Relaxed structures: YOCl

One point defect at a time was put into YOCl: O vacancy; Cl vacancy; Y vacancy. The perfect cell has 24 atoms. Its lattice was held, and the atoms relaxed.

A neutral O vacancy in YOCl (P4/nmm), 24-atom cell, relaxed in LDA (VASP):
{"group": "I-4m2", "cell": {"a": 7.655, "c": 12.969}, "sites": [["Cl", "8i", 0, 0.2466, 0.6855], ["Cl", "8i", 0, 0.249, 0.1861], ["O", "2a", 0, 0, 0], ["O", "4f", 0, 0.5, 0.0003], ["O", "8g", 0.2464, 0.2464, 0.5], ["Y", "8i", 0, 0.2516, 0.9155], ["Y", "8i", 0, 0.2519, 0.4115]]}

A neutral Cl vacancy in YOCl (P4/nmm), 24-atom cell, spin-polarized, relaxed in LDA (VASP):
{"group": "I4mm", "cell": {"a": 7.655, "c": 12.969}, "sites": [["Cl", "2a", 0, 0, 0.808], ["Cl", "4b", 0, 0.5, 0.3135], ["Cl", "8c", 0.2385, 0.2385, 0.19], ["O", "8d", 0, 0.2494, 0.5006], ["O", "8d", 0, 0.2506, 0.9989], ["Y", "2a", 0, 0, 0.0846], ["Y", "2a", 0, 0, 0.5838], ["Y", "4b", 0, 0.5, 0.0851], ["Y", "8c", 0.2499, 0.2499, 0.4138]]}

A neutral Y vacancy in YOCl (P4/nmm), 24-atom cell, spin-polarized, relaxed in LDA (VASP):
{"group": "I4mm", "cell": {"a": 7.655, "c": 12.969}, "sites": [["Cl", "2a", 0, 0, 0.4315], ["Cl", "2a", 0, 0, 0.9309], ["Cl", "4b", 0, 0.5, 0.4362], ["Cl", "8c", 0.2437, 0.2437, 0.0634], ["O", "8d", 0, 0.2513, 0.248], ["O", "8d", 0, 0.2653, 0.7579], ["Y", "2a", 0, 0, 0.1587], ["Y", "4b", 0, 0.5, 0.1569], ["Y", "8c", 0.2488, 0.2488, 0.3378]]}
